Computed properties of AuAg2Cu2In7 (P2)

The starting structure is that of AgIn2 (I4/mcm), with 1/8 of the In replaced by Au and 1/2 of the Ag replaced by Cu in one ordered arrangement.

The geometry is from r2SCAN (VASP, 500 eV cutoff) under symmetry constraints. Values from PBEsol (GPAW) and the machine-learned potential PET-OMAD-S follow a separate relaxation.

Computing times, on virtual CPUs of a shared Intel Xeon server
Method | k-points | One run
r2SCAN (VASP) | 7×3×7 | not given
PBEsol (GPAW) | 7×3×7 | 2.8 min on 8 CPUs
LAK (VASP) | 7×3×7 | not given
PET-OMAD-S | n/a | under 1 s on 1 CPU
One run is the wall time to compute the 12-atom cell from scratch, at fixed geometry with those k-points, plus any analysis of its bands, orbitals and charges, which differs between methods.

The density of states is a broadened average over interpolated bands, and can be 20% or more from the value at the Fermi level itself. The k-mesh alone can make changes of about 3% in the density of states, so its trend here is hardly resolved.

{"space_group": "P2 (No. 3)", "abc_angstrom": [5.366, 9.607, 5.445], "angles": [90, 118.56, 90], "sites": [["Cu", "1c", 0.5, 0.9975, 0], ["Cu", "1a", 0, 0.5039, 0], ["Ag", "1a", 0, 0.0021, 0], ["Ag", "1c", 0.5, 0.5033, 0], ["In", "2e", 0.159, 0.2546, 0.815], ["In", "1d", 0.5, 0.4241, 0.5], ["In", "1d", 0.5, 0.0997, 0.5], ["In", "2e", 0.3372, 0.7475, 0.1853], ["In", "1b", 0, 0.8837, 0.5], ["Au", "1b", 0, 0.5815, 0.5]]}

Formation energy (eV/atom): r2SCAN gives −0.016, PBEsol gives −0.035, PET-OMAD-S gives −0.020
Volume per atom (Å³): r2SCAN gives 20.54, PBEsol gives 19.88, PET-OMAD-S gives 19.97
Bulk modulus (GPa): PET-OMAD-S gives 71
Density of states within 0.4 eV of E_F (states/eV per atom): r2SCAN gives 0.35, PBEsol gives 0.36

It has no band gap in r2SCAN.

At 0 K, PET-OMAD-S finds no imaginary vibration in a supercell of 48 atoms.